Computed properties of BaAgVTe3 (P21/m)

The starting structure is a calculated one from the Open Quantum Materials Database.

How was it computed?
r2SCAN: meta-GGA DFT (our DFT code), gave the structure
PBEsol: plane-wave DFT (our DFT code), relaxed for itself
PET-OMat-S: machine-learned potential, relaxed for itself

Computing times, on virtual CPUs of a shared AMD EPYC server
Method | k-points | One run
r2SCAN (our DFT code) | 4×7×3 | 1.9 min on 2 CPUs
r2SCAN (GPAW) | 4×7×3 | not given
PBEsol (our DFT code) | 4×7×3 | 1.7 min on 1 CPU
r2SCAN (VASP) | 4×7×3 | not given
MS1 (VASP) | 4×7×3 | not given
HSE06 (our DFT code) | 4×7×3 | 2.1 min on 12 CPUs
HISS (our DFT code) | 4×7×3 | 2.3 min on 12 CPUs
PET-OMat-S | n/a | under 1 s on 1 CPU
PBEsol+DMFT (w2dynamics) | 8×4×4 | not given
One run is the wall time to compute the 12-atom cell from scratch, at fixed geometry with those k-points, plus any analysis of its bands, orbitals and charges, which differs between methods. DMFT's k-points and times are for primitive cells, which can have fewer atoms, and one run covers its bands and all the iterations of its loop.

Bulk BaAgVTe3 was computed with parallel spins. At its relaxed geometry under PBEsol, the lower of two antiparallel starts ends about 35 meV per magnetic atom higher, and no other order was tried.

Where are the atoms?
data_BaAgVTe3
_symmetry_space_group_name_H-M 'P21/m'
_symmetry_Int_Tables_number 11
_cell_length_a 8.478
_cell_length_b 4.393
_cell_length_c 10.021
_cell_angle_alpha 90
_cell_angle_beta 107.25
_cell_angle_gamma 90
loop_
_atom_site_label
_atom_site_fract_x
_atom_site_fract_y
_atom_site_fract_z
V1 0.3115 0.25 0.3473
Ag1 0.0784 0.75 0.0873
Te1 0.103 0.75 0.3712
Te2 0.4651 0.25 0.6328
Te3 0.2768 0.25 0.0549
Ba1 0.7694 0.25 0.2366

What is known of its stability?
At 0 K, PBEsol finds no imaginary vibration at the zone centre.

What does the calculation predict?
Property | r2SCAN | PBEsol | PET-OMat-S
Formation energy (eV/atom) | −0.929 | −0.700 | −0.710
Spin moment per atom (μB) | 0.34 | 0.34 | n/a
Volume per atom (Å³) | 29.70 | 27.58 | 29.58
Bulk modulus (GPa) | n/a | 42 | 35

It has no band gap in r2SCAN, and the states at the Fermi level are mainly V d and Te p. Dynamical mean-field theory (PBEsol+DMFT in w2dynamics; U = 4.9 eV and J = 0.64 eV on V d; a static U of 2 eV on Te p) describes the paramagnet at 600 K. Such results depend on U and J, and some true Mott insulators stay metals. The paramagnet is a metal whose carriers scatter strongly off the large moments of V, so no mass enhancement is given. It has unscreened d moments of up to 2.5 μB.